Computed properties of Zn2NiH4 (Cmmm)

Zn2NiH4 was derived from Mg2NiH4 (C2/m) by replacing Mg by Zn.

Method
PBEsol: plane-wave DFT, gave the structure
PET-OMat-S: machine-learned potential, relaxed for itself
r2SCAN: meta-GGA DFT, relaxed for itself

Computing times, on virtual CPUs of a shared Intel Xeon (Granite Rapids) server
Method | k-points | One run
PBEsol | 7×7×5 | 21 s on 1 CPU
r2SCAN | 7×7×5 | 33 s on 1 CPU
PET-OMat-S | n/a | under 1 s on 1 CPU
One run is the wall time to compute the 14-atom cell from scratch, at fixed geometry with those k-points, plus any analysis of its bands, orbitals and charges, which differs between methods.

A machine-learned potential finds that this structure, once disturbed, distorts and gains at least 86 meV per atom. The density of states is a broadened average over interpolated bands, and can be 20% or more from the value at the Fermi level itself. The properties listed below are for a state with no moment on Ni.

Structure
data_Zn2NiH4
_symmetry_space_group_name_H-M 'Cmmm'
_symmetry_Int_Tables_number 65
_cell_length_a 5.358
_cell_length_b 6.407
_cell_length_c 6.335
_cell_angle_alpha 90
_cell_angle_beta 90
_cell_angle_gamma 90
loop_
_atom_site_label
_atom_site_fract_x
_atom_site_fract_y
_atom_site_fract_z
H1 0 0.2352 0
H2 0.2825 0 0
H3 0 0.5 0.2595
H4 0.2132 0 0.5
Zn1 0.25 0.25 0.266
Ni1 0 0 0
Ni2 0 0.5 0.5

Properties
Method | Formation energy (eV/atom) | Volume per atom (Å³) | Density of states within 0.4 eV of E_F (states/eV per atom)
PBEsol | 0.091 | 7.77 | 0.11
PET-OMat-S | 0.142 | 8.21 | n/a
r2SCAN | 0.151 | 7.99 | 0.10

It has no band gap in PBEsol.

Stability
At 0 K, PET-OMat-S finds it unstable, with imaginary vibration at the zone centre (down to 624i cm⁻¹). In PBEsol it is unstable against its elements.